Computed properties of Nb5Pt2 (I4/mmm)

This crystal was derived from Nb5Pd2 (I4/mmm) by replacing Pd by Pt.

Method
We optimised the atoms and lattice with plane-wave r2SCAN in our DFT code, keeping the symmetry. For comparison we relaxed it with the hybrid HSE06 (our DFT code), PBEsol (our DFT code) and the machine-learned potential MACE-MPA-0.

Computing times, on virtual CPUs of a shared AMD EPYC server
Method | k-points | One run
r2SCAN (our DFT code) | 11×11×11 | 1.7 min on 1 CPU
PBEsol (our DFT code) | 11×11×11 | 62 s on 1 CPU
rMS-RPBEl (VASP) | 11×11×11 | not given
r2SCAN (our DFT code, second run) | 11×11×11 | 41 s on 1 CPU
HSE06 (our DFT code) | 9×9×9 | 34 s on 12 CPUs
HSEsol (our DFT code) | 9×9×9 | 36 s on 12 CPUs
MACE-MPA-0 | n/a | under 1 s on 1 CPU
One run is the wall time to compute the 7-atom cell from scratch, at fixed geometry with those k-points, plus any analysis of its bands, orbitals and charges, which differs between methods.

HSE06 tends to make a metal's bands too wide and its moments too large, so a GGA is often nearer to measurement. The density of states is a broadened average over interpolated bands, and can be 20% or more from the value at the Fermi level itself.

Structure
The crystal is tetragonal, I4/mmm (No. 139), with a = 3.345 Å, c = 21.719 Å. Its sites are Nb 2a (0, 0, 0), 4e (0, 0, 0.1523), 4e (0, 0, 0.4266); Pt 4e (0, 0, 0.2877).

Stability
At 0 K, PBEsol finds no imaginary vibration at the zone centre.

Properties
Property | r2SCAN | HSE06 | PBEsol | MACE-MPA-0
Formation energy (eV/atom) | −0.360 | −0.400 | −0.321 | −0.327
Volume per atom (Å³) | 17.36 | 17.17 | 16.94 | 17.48
Bulk modulus (GPa) | 199 | n/a | 209 | 193
Density of states at E_F (states/eV per atom) | 0.88 | 0.72 | 0.91 | n/a
Shear modulus (GPa) | 50 | n/a | 55 | 57
Debye temperature from elasticity (K) | 268 | n/a | 280 | 287
Highest phonon at Γ (cm⁻¹) | n/a | n/a | 234 | 211

It has no band gap in r2SCAN, and the states at the Fermi level are mainly Nb d. It has none in HSE06 or HSEsol either.